Relaxed structures: TaNbC2

In TaNbC2, every Ta atom was replaced by Al, Hf or W. Each began in the structure of TaNbC2, and the atoms and the lattice relaxed within its symmetry.

TaNbC2 (P-6m2), relaxed in PBEsol+SOC (VASP):
{"group": "P-6m2", "cell": {"a": 3.033, "c": 5.736}, "sites": [["C", "2h", "1/3", "2/3", 0.2526], ["Nb", "1e", "2/3", "1/3", 0], ["Ta", "1f", "2/3", "1/3", 0.5]]}

AlNbC2 (P-6m2), relaxed in PBEsol (our DFT code):
{"group": "P-6m2", "cell": {"a": 3.087, "c": 5.139}, "sites": [["Al", "1f", "2/3", "1/3", 0.5], ["C", "2h", "1/3", "2/3", 0.2652], ["Nb", "1e", "2/3", "1/3", 0]]}

AlNbC2 (P-6m2), relaxed in PBEsol+SOC (VASP):
{"group": "P-6m2", "cell": {"a": 3.099, "c": 5.141}, "sites": [["Al", "1f", "2/3", "1/3", 0.5], ["C", "2h", "1/3", "2/3", 0.2675], ["Nb", "1e", "2/3", "1/3", 0]]}

AlNbC2 (P-6m2), relaxed in r2SCAN (our DFT code):
{"group": "P-6m2", "cell": {"a": 3.106, "c": 5.142}, "sites": [["Al", "1f", "2/3", "1/3", 0.5], ["C", "2h", "1/3", "2/3", 0.2677], ["Nb", "1e", "2/3", "1/3", 0]]}

HfNbC2 (P-6m2), unstable to distortion according to a learned potential, relaxed in PBEsol (our DFT code):
{"group": "P-6m2", "cell": {"a": 3.11, "c": 5.745}, "sites": [["C", "2h", "1/3", "2/3", 0.2411], ["Hf", "1f", "2/3", "1/3", 0.5], ["Nb", "1e", "2/3", "1/3", 0]]}

HfNbC2 (P-6m2), unstable to distortion according to a learned potential, relaxed in PBEsol+SOC (VASP):
{"group": "P-6m2", "cell": {"a": 3.116, "c": 5.755}, "sites": [["C", "2h", "1/3", "2/3", 0.2427], ["Hf", "1f", "2/3", "1/3", 0.5], ["Nb", "1e", "2/3", "1/3", 0]]}

HfNbC2 (P-6m2), unstable to distortion according to a learned potential, relaxed in r2SCAN (our DFT code):
{"group": "P-6m2", "cell": {"a": 3.143, "c": 5.748}, "sites": [["C", "2h", "1/3", "2/3", 0.2421], ["Hf", "1f", "2/3", "1/3", 0.5], ["Nb", "1e", "2/3", "1/3", 0]]}

WNbC2 (P-6m2), relaxed in PBEsol (our DFT code):
{"group": "P-6m2", "cell": {"a": 2.956, "c": 5.696}, "sites": [["C", "2h", "1/3", "2/3", 0.2607], ["Nb", "1e", "2/3", "1/3", 0], ["W", "1f", "2/3", "1/3", 0.5]]}

WNbC2 (P-6m2), relaxed in PBEsol+SOC (VASP):
{"group": "P-6m2", "cell": {"a": 2.961, "c": 5.711}, "sites": [["C", "2h", "1/3", "2/3", 0.2619], ["Nb", "1e", "2/3", "1/3", 0], ["W", "1f", "2/3", "1/3", 0.5]]}

WNbC2 (P-6m2), relaxed in r2SCAN (our DFT code):
{"group": "P-6m2", "cell": {"a": 2.977, "c": 5.713}, "sites": [["C", "2h", "1/3", "2/3", 0.2614], ["Nb", "1e", "2/3", "1/3", 0], ["W", "1f", "2/3", "1/3", 0.5]]}

WNbC2 (P-6m2), held on the lattice of TaNbC2, relaxed in PBEsol (our DFT code):
{"group": "P-6m2", "cell": {"a": 3.025, "c": 5.719}, "sites": [["C", "2h", "1/3", "2/3", 0.2617], ["Nb", "1e", "2/3", "1/3", 0], ["W", "1f", "2/3", "1/3", 0.5]]}

WNbC2 (P-6m2), held on the lattice of TaNbC2, relaxed in PBEsol+SOC (VASP):
{"group": "P-6m2", "cell": {"a": 3.033, "c": 5.736}, "sites": [["C", "2h", "1/3", "2/3", 0.2631], ["Nb", "1e", "2/3", "1/3", 0], ["W", "1f", "2/3", "1/3", 0.5]]}

WNbC2 (P-6m2), held on the lattice of TaNbC2, relaxed in r2SCAN (our DFT code):
{"group": "P-6m2", "cell": {"a": 3.051, "c": 5.73}, "sites": [["C", "2h", "1/3", "2/3", 0.2624], ["Nb", "1e", "2/3", "1/3", 0], ["W", "1f", "2/3", "1/3", 0.5]]}
